Relaxed structures from a DFT study of Hf on C's site in C (Fd-3m)

They can include metastable forms and reference structures, such as a clean host or a free molecule. Learned potentials proposed many of the starting structures, and made any amorphous part.

A periodic cell (C127Hf, charge +1, atomic moments summing to 0.9 μB), relaxed in r2SCAN:
128
Lattice="7.1195 -7.1195 0 7.1195 0 7.1195 0 -7.1195 7.1195" pbc="T T T"
C 3.117 -2.228 1.325
C 4.855 -3.964 1.351
C 1.408 -0.511 1.392
C 6.464 -5.516 1.667
C 7.575 -8.467 2.232
C 3.988 -4.89 2.237
C 2.222 -3.115 2.22
C 5.757 -6.66 2.291
C 6.683 -7.568 3.132
C 8.466 -5.783 3.132
C 3.108 -4.002 3.113
C 1.33 -2.234 3.118
C 4.887 -2.221 3.106
C 3.117 -0.439 3.112
C 4.863 -5.784 3.155
C 6.679 -3.965 3.16
C 7.571 -10.235 4
C 5.792 -8.461 4.012
C 9.341 -8.455 3.999
C 4.011 -6.679 4.007
C 7.571 -6.676 4.013
C 2.234 -4.898 3.995
C 5.782 -4.891 4.025
C 4.003 -3.118 4.003
C 6.679 -2.274 4.849
C 4.855 -0.466 4.849
C 6.685 -9.351 4.899
C 4.905 -7.571 4.898
C 8.46 -7.568 4.897
C 3.151 -5.797 4.866
C 6.681 -5.788 4.902
C 10.243 -5.793 4.897
C 1.346 -3.987 4.872
C 4.896 -4.013 4.898
C 8.466 -4.013 4.898
C 3.108 -2.228 4.886
C 2.29 -6.669 5.746
C 7.616 -11.99 5.753
C 5.793 -10.242 5.79
C 9.354 -10.229 5.783
C 4.018 -8.463 5.785
C 7.57 -8.457 5.788
C 11.108 -8.471 5.775
C 5.792 -6.68 5.787
C 9.348 -6.68 5.786
C 4.019 -4.898 5.782
C 7.571 -4.902 5.786
C 5.782 -3.14 5.776
C 6.466 -0.782 6.404
C 1.592 -5.639 6.529
C 6.695 -11.113 6.694
C 4.904 -9.349 6.677
C 8.464 -9.344 6.675
C 3.136 -7.571 6.668
C 6.682 -7.568 6.676
C 10.233 -7.574 6.672
C 4.906 -5.789 6.675
C 8.461 -5.791 6.675
C 12.004 -5.806 6.69
C 3.153 -3.979 6.68
C 6.681 -4.017 6.672
C 10.243 -4.013 6.678
C 4.863 -2.27 6.668
C 8.466 -2.247 6.667
Hf 7.246 -13.609 7.373
C 12.875 -8.526 7.546
C 5.738 -11.953 7.618
C 9.414 -11.976 7.556
C 3.995 -10.225 7.566
C 7.576 -10.227 7.573
C 11.132 -10.24 7.565
C 2.236 -8.463 7.562
C 5.79 -8.456 7.565
C 9.35 -8.459 7.566
C 4.016 -6.678 7.563
C 7.571 -6.68 7.565
C 11.118 -6.684 7.569
C 5.792 -4.902 7.564
C 9.348 -4.902 7.564
C 7.571 -3.129 7.56
C 12.019 -7.563 8.448
C 8.469 -11.112 8.458
C 6.679 -9.34 8.458
C 10.247 -9.346 8.454
C 4.901 -7.567 8.451
C 8.462 -7.569 8.454
C 3.137 -5.784 8.456
C 6.682 -5.791 8.453
C 10.234 -5.788 8.459
C 4.906 -4.013 8.456
C 8.46 -4.012 8.452
C 6.683 -2.248 8.453
C 9.353 -13.799 9.345
C 11.137 -12.02 9.347
C 9.359 -10.233 9.348
C 12.911 -10.246 9.346
C 4 -8.451 9.336
C 7.572 -8.458 9.343
C 11.136 -8.461 9.346
C 5.791 -6.68 9.341
C 9.35 -6.682 9.343
C 7.57 -4.903 9.342
C 7.577 -11.955 9.418
C 5.78 -10.216 9.355
C 10.248 -11.13 10.237
C 12.028 -9.351 10.237
C 8.466 -9.348 10.233
C 6.68 -7.573 10.225
C 10.246 -7.569 10.232
C 4.904 -5.793 10.233
C 8.464 -5.79 10.228
C 6.685 -4.014 10.235
C 11.115 -13.801 11.109
C 9.356 -12.018 11.132
C 12.913 -12.025 11.126
C 7.577 -10.24 11.125
C 11.136 -10.242 11.127
C 5.78 -8.47 11.1
C 9.359 -8.463 11.118
C 7.577 -6.689 11.112
C 12.029 -11.135 12.019
C 10.248 -9.352 12.015
C 8.47 -7.573 11.998
C 6.694 -5.809 11.997
C 12.859 -13.853 12.837
C 7.577 -8.533 12.839
C 11.134 -12.022 12.906
C 9.357 -10.248 12.903
